Crystal record: Ag2Pt3Cu3 (R-3m)

This crystal was built from Pt5Cu3 (R-3m) by replacing 40% of the Pt by Ag in an ordered pattern.

Structure relaxed by r2SCAN in the program VASP. Relaxed separately: PBEsol (GPAW), the machine-learned potential PET-OMat-S and BEEF-vdW (VASP).

Computing times, on virtual CPUs of a shared Intel Xeon server
Method | k-points | One run
r2SCAN (VASP) | 9×9×9 | not given
PBEsol (GPAW) | 9×9×9 | 2.6 min on 4 CPUs
BEEF-vdW (VASP) | 9×9×9 | not given
PET-OMat-S | n/a | under 1 s on 1 CPU
One run is the wall time to compute the 8-atom cell from scratch, at fixed geometry with those k-points, plus any analysis of its bands, orbitals and charges, which differs between methods.

BEEF-vdW is a GGA with nonlocal correlation for dispersion forces, fitted with surface chemistry in mind. The density of states is a broadened average over interpolated bands, and can be 20% or more from the value at the Fermi level itself.

The crystal is trigonal, R-3m (No. 166, hexagonal axes), with a = 5.522 Å, c = 13.206 Å. Its sites are Cu 9e (0, 1/2, 0); Ag 3a (0, 0, 0), 3b (0, 0, 1/2); Pt 9d (0, 1/2, 1/2).

Property | r2SCAN | PBEsol | PET-OMat-S | BEEF-vdW
Formation energy (eV/atom) | −0.035 | −0.018 | −0.030 | −0.023
Volume per atom (Å³) | 14.53 | 14.25 | 14.84 | 15.32
Bulk modulus (GPa) | n/a | n/a | 159 | n/a
Density of states within 0.4 eV of E_F (states/eV per atom) | 0.41 | 0.45 | n/a | 0.45

It has no band gap in r2SCAN.

At 0 K, PET-OMat-S finds no imaginary vibration in a supercell of 64 atoms. Its r2SCAN energy of mixing from Pt5Cu3 and Ag5Cu3 in the R-3m structure is +15 meV/atom.